Computed properties of HfV3O8 (C2/m)

This crystal was built from HfNb3O8 (C2/m; itself made from NbO2 by substitution) by replacing Nb by V.

Method
VASP relaxed the cell in PBEsol, with PBE PAW potentials (O, V_sv, Hf_pv), a 520 eV cutoff, Gaussian smearing of 0.1 eV. A copy was also relaxed with the machine-learned potential PET-OMat-S.

Computing times, on virtual CPUs of a shared server
Method | k-points | One run
PBEsol (VASP) | 6×6×7 | 3.4 min on 8 CPUs
PET-OMat-S | n/a | under 1 s on 1 CPU
One run is the wall time to compute the 12-atom cell from scratch, at fixed geometry with those k-points, plus any analysis of its bands, orbitals and charges, which differs between methods.

The density of states is a broadened average over interpolated bands, and can be 20% or more from the value at the Fermi level itself. PBEsol often misses the gap of magnetic compounds like this one. The spins were started parallel, and another order may lie lower.

Structure
Monoclinic, C2/m (No. 12), with a = 9.152 Å, b = 5.875 Å, c = 4.611 Å, β = 90.7°
O 4i (0.349, 0, 0.324), 8j (0.102, 0.232, 0.202), 4i (0.154, 0, 0.704)
V 4f (1/4, 1/4, 1/2), 2a (0, 0, 0)
Hf 2b (0, 1/2, 0)

Properties
Property | PBEsol | PET-OMat-S
Formation energy (eV/atom) | −2.698 | n/a
Spin moment per atom (μB) | 0.25 | n/a
Volume per atom (Å³) | 10.33 | 10.90
Bulk modulus (GPa) | n/a | 219
Density of states within 0.4 eV of E_F (states/eV per atom) | 0.53 | n/a

It has no band gap in PBEsol, and the states at the Fermi level are mainly V d.

Stability
At 0 K, PET-OMat-S finds a vibration that is very soft or unstable.